Relaxed structures: Sn4SSe7

Sheets with different numbers of (100) layers were taken from layered Sn4SSe7, stacked as in the bulk. Indices refer to the conventional cell of the ordered crystal (Cm). On the hexagonal axes of the simpler crystal in which S and Se aren't told apart, (100) is of the type {0001}. Each sheet stands free in vacuum, and its atoms and in-plane lattice relaxed.

Sn4SSe7 (Cm), relaxed in rVV10:
{"group": "Cm", "cell": {"a": 13.843, "b": 3.916, "c": 13.529, "beta": 119.36}, "sites": [["S", "2a", 0.1187, 0.5, 0.4765], ["Se", "2a", 0.1346, 0, 0.2382], ["Se", "2a", 0.1362, 0, 0.7303], ["Se", "2a", 0.137, 0.5, 0.985], ["Se", "2a", 0.365, 0.5, 0.2658], ["Se", "2a", 0.3656, 0, 0.5177], ["Se", "2a", 0.3688, 0, 0.017], ["Se", "2a", 0.3699, 0.5, 0.7671], ["Sn", "2a", 0.0006, 0.5, 0.2531], ["Sn", "2a", 0.0025, 0, 0.0013], ["Sn", "2a", 0.0027, 0.5, 0.7497], ["Sn", "2a", 0.4983, 0.5, 0.4982]]}

A sheet of Sn4SSe7 (Cm), 1 layer, relaxed in r2SCAN+D3(BJ):
12
Lattice="3.8076 0 0 0 13.1445 0 0 0 16.2834" pbc="T T F"
Se 1.904 1.101 6.525
Se 0 4.438 6.557
Se 0 10.899 6.559
S 1.904 7.668 6.757
Sn 1.904 3.3 8.122
Sn 0 13.134 8.103
Sn 0 6.593 8.182
Sn 1.904 9.832 8.16
Se 0 2.183 9.686
Se 1.904 5.461 9.743
Se 1.904 12.058 9.697
Se 0 8.772 9.762

A sheet of Sn4SSe7 (Cm), 1 layer, relaxed in rVV10:
12
Lattice="3.887 0 0 0 13.4063 0 0 0 16.2834" pbc="T T F"
Se 1.943 1.125 6.484
Se 0 4.528 6.519
Se 0 11.114 6.516
S 1.943 7.82 6.727
Sn 1.943 3.366 8.125
Sn 0 13.396 8.101
Sn 0 6.725 8.183
Sn 1.943 10.026 8.155
Se 0 2.226 9.726
Se 1.943 12.298 9.734
Se 1.943 5.57 9.785
Se 0 8.948 9.8

A sheet of Sn4SSe7 (Cm), 2 layers, relaxed in r2SCAN+D3(BJ):
24
Lattice="3.8111 0 0 0 13.154 0 0 0 22.3172" pbc="T T F"
Se 1.906 1.08 6.429
Se 0 4.42 6.463
Se 0 10.884 6.46
S 1.906 7.644 6.667
Sn 1.906 3.281 8.027
Sn 0 13.125 8.006
Sn 0 6.57 8.095
Sn 1.906 9.814 8.055
Se 0 2.167 9.59
Se 1.906 12.046 9.595
Se 1.906 5.435 9.654
Se 0 8.758 9.661
Se 1.906 1.16 12.686
Se 1.906 7.64 12.694
Se 0 10.983 12.673
S 0 4.403 12.868
Sn 0 0.031 14.261
Sn 1.906 3.326 14.291
Sn 0 6.565 14.284
Sn 1.906 9.874 14.252
Se 0 8.788 15.836
Se 1.906 12.072 15.828
Se 0 2.203 15.861
Se 1.906 5.499 15.879

A sheet of Sn4SSe7 (Cm), 2 layers, relaxed in rVV10:
24
Lattice="3.9054 0 0 0 13.467 0 0 0 22.3172" pbc="T T F"
Se 1.953 1.123 6.487
Se 0 4.554 6.52
Se 0 11.161 6.526
S 1.953 7.845 6.747
Sn 1.953 3.381 8.116
Sn 0 13.461 8.105
Sn 0 6.742 8.201
Sn 1.953 10.064 8.153
Se 0 2.246 9.721
Se 1.953 12.355 9.733
Se 1.953 5.572 9.795
Se 0 8.984 9.801
Se 1.953 1.172 12.547
Se 0 11.23 12.534
Se 1.953 7.8 12.552
S 0 4.486 12.737
Sn 0 0.015 14.167
Sn 1.953 3.385 14.19
Sn 0 6.697 14.179
Sn 1.953 10.089 14.154
Se 0 2.237 15.8
Se 1.953 5.609 15.811
Se 0 8.976 15.77
Se 1.953 12.338 15.766
